Computed properties of NiIn5 (I4/mcm)

NiIn5 was modelled from NiIn5 (Pmma) by relaxing it anew from a structure of space group I4/mcm.

VASP relaxed the cell in r2SCAN, with PBE PAW potentials (Ni, In_d), a 450 eV cutoff, Gaussian smearing of 0.1 eV. That geometry also served for vdW-DF3-opt2 (Quantum ESPRESSO). A copy was also relaxed with PBEsol (VASP) and the machine-learned potential MACE-MPA-0.

Computing times, on virtual CPUs of a shared Intel Xeon server
Method | k-points | One run
r2SCAN (VASP) | 6×6×6 | not given
r2SCAN (GPAW) | 6×6×6 | 7.9 min on 8 CPUs
PBEsol (VASP) | 6×6×6 | not given
vdW-DF3-opt2 (Quantum ESPRESSO) | 6×6×6 | not given
SCAN (VASP) | 6×6×6 | not given
HSE06 (VASP) | 6×6×6 | not given
MACE-MPA-0 | n/a | under 1 s on 1 CPU
One run is the wall time to compute the 12-atom cell from scratch, at fixed geometry with those k-points, plus any analysis of its bands, orbitals and charges, which differs between methods. HSE06 (VASP) takes its exact exchange from every second k-point along each axis.

The properties listed below are for a state with no moment on Ni. vdW-DF3-opt2 is a nonlocal van der Waals functional of the third generation, whose exchange and kernel were fitted together to molecular dimers. The density of states is a broadened average over interpolated bands, and can be 20% or more from the value at the Fermi level itself.

data_NiIn5
_symmetry_space_group_name_H-M 'I4/mcm'
_symmetry_Int_Tables_number 140
_cell_length_a 7.022
_cell_length_b 7.022
_cell_length_c 10.825
_cell_angle_alpha 90
_cell_angle_beta 90
_cell_angle_gamma 90
loop_
_atom_site_label
_atom_site_fract_x
_atom_site_fract_y
_atom_site_fract_z
Ni1 0 0 0.25
In1 0 0 0
In2 0.346 0.154 0.1443

At 0 K, MACE-MPA-0 finds no imaginary vibration at the zone centre. In r2SCAN another structure, of space group Pmma, lies 11 meV/atom lower.

Property | r2SCAN | PBEsol | MACE-MPA-0 | vdW-DF3-opt2
Formation energy (eV/atom) | −0.060 | −0.040 | −0.011 | n/a
Volume per atom (Å³) | 22.24 | 21.67 | 22.86 | n/a
Bulk modulus (GPa) | n/a | n/a | 52 | n/a
Density of states within 0.4 eV of E_F (states/eV per atom) | 0.32 | 0.36 | n/a | 0.37

It has no band gap in r2SCAN, and the states at the Fermi level are mainly In p and Ni d. It has none in HSE06 either.